Computed properties of In3GaAl2Sb6 (Cm)

The starting structure is that of InAlSb2 (R3m), with 1/3 of the Al replaced by Ga in one ordered arrangement.

VASP relaxed the cell in PBEsol, with PBE PAW potentials (Al, Ga_d, In_d, Sb), a 450 eV cutoff, Gaussian smearing of 0.02 eV. That geometry also served for the hybrid HSE06+D3(BJ) (VASP). A copy was also relaxed with the machine-learned potential SevenNet-l3i5+D3(BJ).

Computing times, on virtual CPUs of a shared server
Method | k-points | One run
PBEsol (VASP) | 6×6×2 | 5.3 min on 2 CPUs
HSE06+D3(BJ) (VASP) | 3×3×1 | 11 min on 2 CPUs
SevenNet-l3i5+D3(BJ) | n/a | 1.1 s on 1 CPU
One run is the wall time to compute the 12-atom cell from scratch, at fixed geometry with those k-points, plus any analysis of its bands, orbitals and charges, which differs between methods.

The crystal is monoclinic (Cm). Its primitive cell in POSCAR format:
In3GaAl2Sb6
1.0
7.4309 -2.2422 0.0002
7.4309 2.2422 0.0002
-5.3947 0 11.4435
Al Ga In Sb
2 1 3 6
Direct
0.3331 0.3331 0.6678
0.6659 0.6659 0.3331
0.9997 0.9997 0.0002
0.6674 0.6674 0.8335
0.0008 0.0008 0.4997
0.3342 0.3342 0.166
0.1604 0.1604 0.9597
0.8393 0.8393 0.7916
0.4944 0.4944 0.6263
0.1721 0.1721 0.457
0.8277 0.8277 0.2927
0.505 0.505 0.1224

Al has 4 Sb at 2.66 to 2.72 Å; In has 4 Sb at 2.78 to 2.82 Å; Ga has 4 Sb at 2.65 to 2.71 Å.

Band gap (eV): PBEsol gives 0.10, HSE06+D3(BJ) gives 0.83
Formation energy (eV/atom): PBEsol gives −0.077, SevenNet-l3i5+D3(BJ) gives −0.049
Volume per atom (Å³): PBEsol gives 31.78, SevenNet-l3i5+D3(BJ) gives 31.77
Bulk modulus (GPa): SevenNet-l3i5+D3(BJ) gives 44

The PBEsol gap is so narrow that the bands may be crossed or inverted.

At 0 K, SevenNet-l3i5+D3(BJ) finds no imaginary vibration in a supercell of 48 atoms.